Crystal record: Lu3GaO6 (R3)

This crystal was built from In3AlO6 (R3; itself made from In2O3 by substitution) by replacing Al by Ga, then replacing In by Lu.

VASP relaxed the cell in PBE, with PBE PAW potentials (O, Ga_d, Lu_3), a 520 eV cutoff, Gaussian smearing of 0.02 eV. That geometry also served for the hybrid HSE06 (VASP). A copy was also relaxed with the machine-learned potential MACE-MPA-0+D3(BJ).

Computing times, on virtual CPUs of a shared server
Method | k-points | One run
PBE (VASP) | 6×6×6 | 5 min on 1 CPU
r2SCAN (VASP) | 6×6×6 | 6.2 min on 2 CPUs
HSE06 (VASP) | 3×3×3 | 7.2 min on 4 CPUs
MACE-MPA-0+D3(BJ) | n/a | under 1 s on 1 CPU
One run is the wall time to compute the 10-atom cell from scratch, at fixed geometry with those k-points, plus any analysis of its bands, orbitals and charges, which differs between methods.

The HSE06 k-mesh misses a band edge, which was reached by a step of 0.09 eV along the PBE bands. PBE (VASP): With the Lu_3 pseudopotential, Lu's bonds to O and F come out up to about 1% shorter than in all-electron runs with the same functional, and volumes up to 4% smaller.

The crystal is trigonal (R3). Its primitive cell in fractional coordinates:
a, b, c = 5.788, 5.788, 5.788 Å; α, β, γ = 56.67°, 56.67°, 56.67°
O 0.2174 0.9594 0.5712
O 0.5712 0.2174 0.9594
O 0.9594 0.5712 0.2174
O 0.7427 0.0453 0.4717
O 0.0453 0.4717 0.7427
O 0.4717 0.7427 0.0453
Ga 0.8529 0.8529 0.8529
Lu 0.3576 0.3576 0.3576
Lu 0.1418 0.1418 0.1418
Lu 0.64 0.64 0.64

Property | Method and value
Band gap (eV) | PBE gives 3.96, HSE06 gives 5.64
Formation energy (eV/atom) | PBE gives −3.166, MACE-MPA-0+D3(BJ) gives −3.412
Volume per atom (Å³) | PBE gives 12.66, MACE-MPA-0+D3(BJ) gives 12.41
Bulk modulus (GPa) | MACE-MPA-0+D3(BJ) gives 163
Harmonic-mean electron mass (m_e) | PBE gives 0.378

In PBE the gap is indirect; the valence edge is mainly O p.

At 0 K, local-orbital PBE in the program CP2K finds no imaginary vibration at the zone centre.